Relaxed structures: Lu2TiO5

Films of Lu2TiO5 with (001) faces were cut to different thicknesses. Each has the bulk's composition, and bare surfaces. Indices refer to the conventional cell of the ordered crystal (Cmcm). The in-plane lattice was held at the bulk's, and all atoms relaxed.

Lu2TiO5 (Cmcm), relaxed in HSE06:
{"group": "Cmcm", "cell": {"a": 4.003, "b": 10.774, "c": 10.31}, "sites": [["Lu", "8f", 0, 0.1432, 0.5693], ["O", "4c", 0, 0.2747, 0.75], ["O", "8f", 0, 0.0504, 0.123], ["O", "8f", 0, 0.291, 0.0914], ["Ti", "4c", 0, 0.1711, 0.25]]}

Lu2TiO5 (Cmcm), relaxed in r2SCAN+D3(BJ)-ATM:
{"group": "Cmcm", "cell": {"a": 3.993, "b": 10.736, "c": 10.29}, "sites": [["Lu", "8f", 0, 0.1427, 0.5691], ["O", "4c", 0, 0.2735, 0.75], ["O", "8f", 0, 0.0501, 0.1226], ["O", "8f", 0, 0.2921, 0.0904], ["Ti", "4c", 0, 0.1725, 0.25]]}

The (001) surface of Lu2TiO5 (Cmcm), 5.1 Å film, relaxed in HSE06:
8
Lattice="5.7468 0.0008 0 -1.395 3.7526 0 0 0 16.7211" pbc="T T F"
O 3.029 1.126 6.608
Lu 2.91 3.217 6.659
O 0.469 0.174 7.069
Ti 1.614 0.6 8.361
O 1.633 2.743 8.361
O 0.469 0.174 9.652
O 3.029 1.126 10.113
Lu 2.91 3.217 10.062

The (001) surface of Lu2TiO5 (Cmcm), 5.1 Å film, relaxed in PBEsol:
8
Lattice="5.7211 0 0 -1.3893 3.7372 0 0 0 16.7211" pbc="T T F"
O 3.003 1.116 6.624
Lu 2.899 3.204 6.671
O 0.461 0.171 7.066
Ti 1.629 0.606 8.361
O 1.637 2.735 8.361
O 0.461 0.171 9.655
Lu 2.899 3.204 10.05
O 3.003 1.116 10.097

The (001) surface of Lu2TiO5 (Cmcm), 5.1 Å film, relaxed in r2SCAN:
8
Lattice="5.7371 -0.0013 0 -1.394 3.7498 0 0 0 16.7211" pbc="T T F"
O 3.02 1.123 6.618
Lu 2.905 3.214 6.663
O 0.462 0.172 7.062
Ti 1.625 0.604 8.361
O 1.635 2.742 8.361
O 0.462 0.172 9.659
O 3.02 1.123 10.103
Lu 2.905 3.214 10.058

The (001) surface of Lu2TiO5 (Cmcm), 5.1 Å film, relaxed in r2SCAN+D3(BJ)-ATM:
8
Lattice="5.7273 -0.0009 0 -1.3914 3.7429 0 0 0 16.7211" pbc="T T F"
O 3.012 1.12 6.617
Lu 2.901 3.208 6.663
O 0.462 0.172 7.062
Ti 1.624 0.604 8.361
O 1.632 2.737 8.361
O 0.462 0.172 9.659
O 3.012 1.12 10.104
Lu 2.901 3.208 10.058

The (001) surface of Lu2TiO5 (Cmcm), 10.3 Å film, relaxed in HSE06:
16
Lattice="5.7468 0.0008 0 -1.395 3.7526 0 0 0 21.8535" pbc="T T F"
O 2.988 1.111 6.649
Lu 2.89 3.21 6.722
O 0.454 0.169 7.029
Ti 1.659 0.617 8.244
O 1.567 2.718 8.322
O 0.494 0.184 9.635
O 2.946 1.095 9.969
Lu 2.898 3.213 10.274
Lu 1.454 0.541 11.579
O 1.406 2.658 11.885
O 3.858 3.57 12.218
O 2.785 1.035 13.532
Ti 2.693 3.137 13.61
O 3.897 3.584 14.824
Lu 1.462 0.544 15.132
O 1.364 2.642 15.205

The (001) surface of Lu2TiO5 (Cmcm), 10.3 Å film, relaxed in PBEsol:
16
Lattice="5.7211 0 0 -1.3893 3.7372 0 0 0 21.8535" pbc="T T F"
O 2.924 1.087 6.628
Lu 2.834 3.18 6.721
O 0.396 0.147 7.066
Ti 1.642 0.61 8.256
O 1.553 2.704 8.335
O 0.487 0.181 9.66
O 2.931 1.09 9.972
Lu 2.883 3.198 10.271
Lu 1.449 0.539 11.582
O 1.401 2.648 11.881
O 3.845 3.556 12.193
O 2.779 1.033 13.518
Ti 2.69 3.127 13.597
O 3.936 3.59 14.787
Lu 1.498 0.557 15.133
O 1.407 2.65 15.225

The (001) surface of Lu2TiO5 (Cmcm), 10.3 Å film, relaxed in r2SCAN:
16
Lattice="5.7371 -0.0013 0 -1.394 3.7498 0 0 0 21.8535" pbc="T T F"
O 2.978 1.107 6.638
Lu 2.878 3.204 6.718
O 0.44 0.164 7.028
Ti 1.661 0.618 8.245
O 1.571 2.718 8.329
O 0.49 0.182 9.642
O 2.947 1.096 9.975
Lu 2.893 3.209 10.273
Lu 1.45 0.539 11.58
O 1.396 2.653 11.879
O 3.853 3.566 12.212
O 2.772 1.03 13.525
Ti 2.682 3.131 13.608
O 3.903 3.585 14.826
Lu 1.465 0.545 15.136
O 1.365 2.642 15.216

The (001) surface of Lu2TiO5 (Cmcm), 10.3 Å film, relaxed in r2SCAN+D3(BJ)-ATM:
16
Lattice="5.7273 -0.0009 0 -1.3914 3.7429 0 0 0 21.8535" pbc="T T F"
O 3.011 1.119 6.661
Lu 2.911 3.212 6.74
O 0.484 0.18 7.011
Ti 1.683 0.626 8.248
O 1.588 2.72 8.34
O 0.487 0.181 9.63
O 2.948 1.096 9.982
Lu 2.893 3.206 10.283
Lu 1.443 0.536 11.571
O 1.388 2.646 11.872
O 3.849 3.561 12.223
O 2.748 1.022 13.514
Ti 2.653 3.116 13.605
O 3.852 3.562 14.843
Lu 1.425 0.53 15.114
O 1.325 2.623 15.193

The (001) surface of Lu2TiO5 (Cmcm), 15.4 Å film, relaxed in HSE06:
24
Lattice="5.7468 0.0008 0 -1.395 3.7526 0 0 0 26.9859" pbc="T T F"
O 2.974 1.106 6.61
Lu 2.878 3.205 6.684
O 0.434 0.161 7.047
Ti 1.661 0.618 8.241
O 1.577 2.722 8.302
O 0.525 0.195 9.643
O 2.962 1.101 9.955
Lu 2.923 3.222 10.229
Lu 1.475 0.548 11.612
O 1.436 2.67 11.861
O 3.87 3.574 12.184
O 2.802 1.042 13.493
Ti 2.648 3.12 13.493
O 3.87 3.574 14.802
O 1.436 2.67 15.125
Lu 1.475 0.548 15.374
Lu 2.923 3.222 16.757
O 2.962 1.101 17.031
O 0.525 0.195 17.343
Ti 1.661 0.618 18.745
O 1.577 2.722 18.684
O 0.434 0.161 19.939
Lu 2.878 3.205 20.302
O 2.974 1.106 20.375

The (001) surface of Lu2TiO5 (Cmcm), 15.4 Å film, relaxed in PBEsol:
24
Lattice="5.7211 0 0 -1.3893 3.7372 0 0 0 26.9859" pbc="T T F"
O 2.94 1.093 6.619
Lu 2.851 3.187 6.706
O 0.407 0.151 7.084
Ti 1.667 0.62 8.263
O 1.582 2.715 8.33
O 0.525 0.195 9.672
O 2.959 1.1 9.972
Lu 2.919 3.212 10.245
Lu 1.474 0.548 11.616
O 1.43 2.658 11.854
O 3.864 3.563 12.187
O 2.783 1.034 13.493
Ti 2.628 3.104 13.493
O 3.864 3.563 14.799
O 1.43 2.658 15.132
Lu 1.474 0.548 15.37
Lu 2.919 3.212 16.741
O 2.959 1.1 17.014
O 0.525 0.195 17.314
Ti 1.667 0.62 18.723
O 1.582 2.715 18.656
O 0.407 0.151 19.902
Lu 2.851 3.187 20.28
O 2.94 1.093 20.367

The (001) surface of Lu2TiO5 (Cmcm), 15.4 Å film, relaxed in r2SCAN:
24
Lattice="5.7371 -0.0013 0 -1.394 3.7498 0 0 0 26.9859" pbc="T T F"
O 2.967 1.103 6.603
Lu 2.869 3.201 6.682
O 0.424 0.157 7.045
Ti 1.668 0.62 8.242
O 1.584 2.723 8.308
O 0.522 0.194 9.649
O 2.965 1.102 9.961
Lu 2.92 3.219 10.229
Lu 1.471 0.547 11.61
O 1.424 2.664 11.85
O 3.866 3.571 12.18
O 2.786 1.036 13.493
Ti 2.633 3.113 13.493
O 3.866 3.571 14.805
O 1.424 2.664 15.136
Lu 1.471 0.547 15.376
Lu 2.92 3.219 16.757
O 2.965 1.102 17.025
O 0.522 0.194 17.337
Ti 1.668 0.62 18.744
O 1.584 2.723 18.678
O 0.424 0.157 19.941
Lu 2.869 3.201 20.304
O 2.967 1.103 20.383

The (001) surface of Lu2TiO5 (Cmcm), 15.4 Å film, relaxed in r2SCAN+D3(BJ)-ATM:
24
Lattice="5.7273 -0.0009 0 -1.3914 3.7429 0 0 0 26.9859" pbc="T T F"
O 2.965 1.102 6.612
Lu 2.87 3.197 6.693
O 0.429 0.16 7.049
Ti 1.668 0.62 8.251
O 1.582 2.718 8.318
O 0.518 0.193 9.653
O 2.959 1.1 9.967
Lu 2.914 3.213 10.235
Lu 1.464 0.544 11.613
O 1.418 2.657 11.854
O 3.858 3.564 12.183
O 2.779 1.033 13.493
Ti 2.624 3.105 13.493
O 3.858 3.564 14.803
O 1.418 2.657 15.132
Lu 1.464 0.544 15.373
Lu 2.914 3.213 16.751
O 2.959 1.1 17.019
O 0.518 0.193 17.333
Ti 1.668 0.62 18.735
O 1.582 2.718 18.668
O 0.429 0.16 19.937
Lu 2.87 3.197 20.293
O 2.965 1.102 20.374
